Ag2HgGe (F-43m)

Ag2HgGe was derived from Na2HgSn (F-43m) by replacing Na by Ag, then replacing Sn by Ge.

We optimised the atoms and lattice with plane-wave PBEsol in VASP, keeping the symmetry. For comparison we relaxed it with the machine-learned potential PET-MAD-S 1.6 and revPBE (GPAW).

Computing times, on virtual CPUs of a shared server
Method | k-points | One run
PBEsol (VASP) | 9×9×9 | not given
revPBE (GPAW) | 9×9×9 | 48 s on 2 CPUs
revTPSS (VASP) | 9×9×9 | not given
PET-MAD-S 1.6 | n/a | under 1 s on 1 CPU
One run is the wall time to compute the 4-atom cell from scratch, at fixed geometry with those k-points, plus any analysis of its bands, orbitals and charges, which differs between methods.

A machine-learned potential finds that this structure, once disturbed, distorts and gains at least 53 meV per atom. The density of states is a broadened average over interpolated bands, and can be 20% or more from the value at the Fermi level itself. The Fermi velocity is from interpolated bands, which at times puts it 10 to 20% too low.

The crystal is cubic (F-43m). Its primitive cell in extended XYZ format, in Å:
4
Lattice="0 3.3328 3.3328 3.3328 0 3.3328 3.3328 3.3328 0" pbc="T T T"
Ag 4.999 4.999 4.999
Ag 3.333 3.333 3.333
Ge 0 0 0
Hg 1.666 1.666 1.666

Property | Method and value
Formation energy (eV/atom) | PBEsol gives 0.181, PET-MAD-S 1.6 gives 0.273
Volume per atom (Å³) | PBEsol gives 18.51, PET-MAD-S 1.6 gives 19.35, revPBE gives 20.39
Density of states at E_F (states/eV per atom) | PBEsol gives 0.42, revPBE gives 0.44
Highest phonon at Γ (cm⁻¹) | PBEsol gives 112, PET-MAD-S 1.6 gives 98
Mean Fermi velocity (10⁵ m/s) | PBEsol gives 8.6, revPBE gives 8.5

It has no band gap in PBEsol.

At 0 K, PBEsol finds no imaginary vibration at the zone centre, though PET-MAD-S 1.6 finds it unstable against strain. In PBEsol it is unstable against its elements.